Tetragonal Ti2Ru3In from first principles

Ti2Ru3In was modelled from Ta2Ru3In (P4/mmm) by replacing Ta by Ti.

Method
The DFT code relaxed the cell in r2SCAN, with the DFT code's soft PAW datasets, plane waves to 500 eV, Gaussian smearing of 0.1 eV. A copy was also relaxed with the hybrid HSE06.

Computing times, on virtual CPUs of a shared Intel Xeon server
Method | k-points | One run
r2SCAN | 11×11×4 | 53 s on 1 CPU
r2SCAN+rVV10 | 11×11×4 | 35 s on 1 CPU
HSE06 | 9×9×3 | 1.7 min on 2 CPUs
HISS+SOC | 9×9×3 | 3.1 min on 12 CPUs
One run is the wall time to compute the 6-atom cell from scratch, at fixed geometry with those k-points, plus any analysis of its bands, orbitals and charges, which differs between methods.

The plasma energy is the unscreened one, from the bands' slopes on the Fermi surface, which was sampled on a fine grid of its own, and not on the k-mesh. It is not the plasmon's energy, which is shifted by transitions between bands. Among metals that have been measured, Drude fits to optical data mostly come within 10% of such values for simple and noble metals. They are up to about 40% lower for transition metals and their compounds, and lower still for strongly correlated ones. The mean over directions is a root mean square. The resistivity is only the part that phonons cause in a perfect, ordered crystal, by the Boltzmann equation with harmonic phonons and no thermal expansion. In tests, half of 74 compounds measured 1.1 to 2 times r2SCAN's value, or 1.2 to 2.1 times PBEsol's, in part from their defects. A quarter measured more, carbides often several times as much, and a few about a third less than was computed. The mean over directions is the inverse of the mean conductivity, and is near a polycrystal's value. HSE06 tends to make a metal's bands too wide and its moments too large, so a GGA is often nearer to measurement.

Structure
The crystal is tetragonal (P4/mmm). Its primitive cell in POSCAR format:
Ti2Ru3In
1.0
3.0969 0 0
0 3.0969 0
0 0 9.4351
Ru In Ti
3 1 2
Direct
0.5 0.5 0
0.5 0.5 0.3146
0.5 0.5 0.6854
0 0 0.5
0 0 0.1643
0 0 0.8357

Properties
Property | Method and value
Formation energy (eV/atom) | r2SCAN gives −0.616, HSE06 gives −0.760
Volume per atom (Å³) | r2SCAN gives 15.08, HSE06 gives 14.93
Resistivity from phonons at 300 K (mean over directions), in μΩ cm | r2SCAN gives 12.06
Drude plasma energy (mean over directions), in eV | r2SCAN gives 4.44

It has no band gap in r2SCAN, and the states at the Fermi level are mainly Ru d and Ti d. It has none in HSE06 or HISS+SOC either.

Stability
At 0 K, r2SCAN finds no imaginary vibration in a supercell of 192 atoms.